Ca2MgB2O6 (C2/m)

This crystal was built from Sr2MgB2O6 (C2/m) by replacing Sr by Ca.

Our DFT code relaxed the cell in PBEsol, with our DFT code's soft PAW datasets, plane waves to 420 eV, Gaussian smearing of 0.02 eV. That geometry also served for the hybrid HSE06 (VASP). A copy was also relaxed with the machine-learned potential PET-OMat-S.

Computing times, on virtual CPUs of a shared AMD EPYC server
Method | k-points | One run
PBEsol (our DFT code) | 6×6×5 | 20 s on 1 CPU
r2SCAN+D3(BJ)-ATM (our DFT code) | 6×6×5 | 24 s on 1 CPU
DD-r2SCANH (VASP) | 3×3×3 | not given
HSE06 (VASP) | 3×3×3 | not given
HSE06+BSE (VASP) | 5×5×4 | not given
PET-OMat-S | n/a | under 1 s on 1 CPU
One run is the wall time to compute the 11-atom cell from scratch, at fixed geometry with those k-points, plus any analysis of its bands, orbitals and charges, which differs between methods. One run of DD-r2SCANH (VASP) leaves out the run for its permittivity. The time of a method with +BSE in its name includes its semilocal bands and screening, but not the run whose gap it borrows.

The crystal is monoclinic (C2/m). Its primitive cell in POSCAR format:
Ca2MgB2O6
1.0
4.3305 -2.5262 0.008
4.3305 2.5262 0.008
-2.7954 0 5.1522
B O Mg Ca
2 6 1 2
Direct
0.4476 0.4476 0.2414
0.5524 0.5524 0.7586
0.2694 0.2694 0.1364
0.7306 0.7306 0.8636
0.7764 0.3074 0.2898
0.2236 0.6926 0.7102
0.6926 0.2236 0.7102
0.3074 0.7764 0.2898
0 0 0
0.2048 0.2048 0.6805
0.7952 0.7952 0.3195

Band gap (eV): PBEsol gives 4.36, HSE06 gives 6.31
Formation energy (eV/atom): PBEsol gives −2.878
Volume per atom (Å³): PBEsol gives 10.26, PET-OMat-S gives 10.69
Mean static permittivity: PBEsol gives 15.3
Harmonic-mean electron mass (m_e): PBEsol gives 0.850
Long-wavelength refractive index: PBEsol gives 1.81

In PBEsol the gap is nearly direct; the valence edge is mainly O p. The hybrid DD-r2SCANH in the program VASP disagrees on the band gap, giving 8.23 eV. Excitons were added by the Bethe-Salpeter equation (HSE06+BSE, in VASP), on PBEsol bands moved rigidly to the gap of HSE06. In tests, such excitons' binding energies lay up to 35% above those of published calculations. The ions are held still. In a polar crystal their screening weakens the real binding, at times severalfold if it is well under 1 eV. The equation's k-mesh and limited bands can put its refractive index 5% off, or 10% near the absorption edge. HSE06's gap is often 1 to 3 eV too narrow in a wide-gap crystal, and about 1 eV in a thin film, which puts the excitons too low by as much, and an index up to 15% too high. In HSE06+BSE, the lowest direct exciton's binding energy is 0.87 eV and the mean refractive index at 589 nm is 1.85. The binding energy counts from the smallest direct gap, and that exciton is dark or weak. The cohesive energies that follow leave out zero-point motion and spin-orbit coupling. Auxiliary-field quantum Monte Carlo (AFQMC, in our DFT code with VASP) gives a cohesive energy of 6.15 ± 0.07 eV/atom at the PBEsol geometry, while PBEsol gives 6.47, r2SCAN gives 6.24, Hartree-Fock gives 4.43 and the RPA on Hartree-Fock's orbitals gives 5.86.

At 0 K, PBEsol finds it unstable against strain.